Relaxed structures: CsTlTe

In CsTlTe, one Tl atom in 9 was replaced by Zn or Hg. All runs used one cell of 27 atoms, in which the atoms and the lattice relaxed.

CsTlTe (P3m1), relaxed in r2SCAN:
{"group": "P3m1", "cell": {"a": 5.111, "c": 6.15}, "sites": [["Cs", "1a", 0, 0, 0.9883], ["Te", "1b", "1/3", "2/3", 0.3749], ["Tl", "1c", "2/3", "1/3", 0.5855]]}

CsTlTe (P3m1), relaxed in PBEsol:
{"group": "P3m1", "cell": {"a": 4.974, "c": 6.165}, "sites": [["Cs", "1a", 0, 0, 0.9916], ["Te", "1b", "1/3", "2/3", 0.3714], ["Tl", "1c", "2/3", "1/3", 0.5858]]}

Zn substituting for Tl in CsTlTe (P3m1), 1 in 9, spin-polarized, relaxed in r2SCAN:
{"group": "R3m", "cell": {"a": 14.774, "c": 19.449}, "sites": [["Cs", "9b", 0.0985, 0.197, 0.5416], ["Cs", "9b", 0.1016, 0.5508, 0.8737], ["Cs", "9b", 0.1068, 0.5534, 0.5922], ["Te", "9b", 0.2083, 0.1041, 0.078], ["Te", "9b", 0.2139, 0.107, 0.7974], ["Te", "9b", 0.2214, 0.1107, 0.4044], ["Tl", "3a", 0, 0, 0.3317], ["Tl", "3a", 0, 0, 0.7151], ["Tl", "18c", 0.0393, 0.358, 0.3604], ["Zn", "3a", 0, 0, 0.083]]}

Zn substituting for Tl in CsTlTe (P3m1), 1 in 9, spin-polarized, relaxed in PBEsol:
{"group": "R3m", "cell": {"a": 14.421, "c": 19.26}, "sites": [["Cs", "9b", 0.0982, 0.1964, 0.5419], ["Cs", "9b", 0.1019, 0.5509, 0.872], ["Cs", "9b", 0.1059, 0.553, 0.5934], ["Te", "9b", 0.212, 0.106, 0.0763], ["Te", "9b", 0.213, 0.1065, 0.7998], ["Te", "9b", 0.2212, 0.1106, 0.4047], ["Tl", "3a", 0, 0, 0.3307], ["Tl", "3a", 0, 0, 0.7155], ["Tl", "18c", 0.0425, 0.358, 0.3601], ["Zn", "3a", 0, 0, 0.0823]]}

Zn substituting for Tl in CsTlTe (P3m1), 1 in 9, spin-polarized, relaxed in HSE06:
{"group": "R3m", "cell": {"a": 14.899, "c": 19.588}, "sites": [["Cs", "9b", 0.101, 0.202, 0.5458], ["Cs", "9b", 0.1055, 0.5528, 0.8689], ["Cs", "9b", 0.1068, 0.5534, 0.5893], ["Te", "9b", 0.2064, 0.1032, 0.0735], ["Te", "9b", 0.2152, 0.1076, 0.7958], ["Te", "9b", 0.219, 0.1095, 0.411], ["Tl", "3a", 0, 0, 0.3377], ["Tl", "3a", 0, 0, 0.716], ["Tl", "18c", 0.0356, 0.3498, 0.3622], ["Zn", "3a", 0, 0, 0.0738]]}

Hg substituting for Tl in CsTlTe (P3m1), 1 in 9, spin-polarized, relaxed in r2SCAN:
{"group": "R3m", "cell": {"a": 15.126, "c": 18.688}, "sites": [["Cs", "9b", 0.1045, 0.2089, 0.5566], ["Cs", "9b", 0.1047, 0.5524, 0.5859], ["Cs", "9b", 0.1078, 0.2156, 0.2011], ["Hg", "3a", 0, 0, 0.0547], ["Te", "9b", 0.2118, 0.4236, 0.7432], ["Te", "9b", 0.2148, 0.1074, 0.791], ["Te", "9b", 0.2192, 0.1096, 0.4188], ["Tl", "3a", 0, 0, 0.3454], ["Tl", "3a", 0, 0, 0.7115], ["Tl", "18c", 0.0335, 0.3428, 0.3587]]}

Hg substituting for Tl in CsTlTe (P3m1), 1 in 9, spin-polarized, relaxed in PBEsol (doubtful):
{"group": "R3m", "cell": {"a": 14.616, "c": 18.837}, "sites": [["Cs", "9b", 0.1005, 0.5503, 0.5906], ["Cs", "9b", 0.1012, 0.2024, 0.551], ["Cs", "9b", 0.1111, 0.2222, 0.1993], ["Hg", "3a", 0, 0, 0.0736], ["Te", "9b", 0.2124, 0.1062, 0.7994], ["Te", "9b", 0.2137, 0.4274, 0.7386], ["Te", "9b", 0.2187, 0.1093, 0.4119], ["Tl", "3a", 0, 0, 0.3366], ["Tl", "3a", 0, 0, 0.7155], ["Tl", "18c", 0.0435, 0.3497, 0.3593]]}

Hg substituting for Tl in CsTlTe (P3m1), 1 in 9, spin-polarized, relaxed in HSE06:
{"group": "R3m", "cell": {"a": 15.143, "c": 18.988}, "sites": [["Cs", "9b", 0.1054, 0.2109, 0.554], ["Cs", "9b", 0.106, 0.553, 0.58], ["Cs", "9b", 0.109, 0.2181, 0.2027], ["Hg", "3a", 0, 0, 0.0485], ["Te", "9b", 0.2154, 0.4307, 0.7475], ["Te", "9b", 0.216, 0.108, 0.788], ["Te", "9b", 0.2197, 0.1098, 0.4216], ["Tl", "3a", 0, 0, 0.3487], ["Tl", "3a", 0, 0, 0.7107], ["Tl", "18c", 0.0275, 0.3422, 0.3607]]}
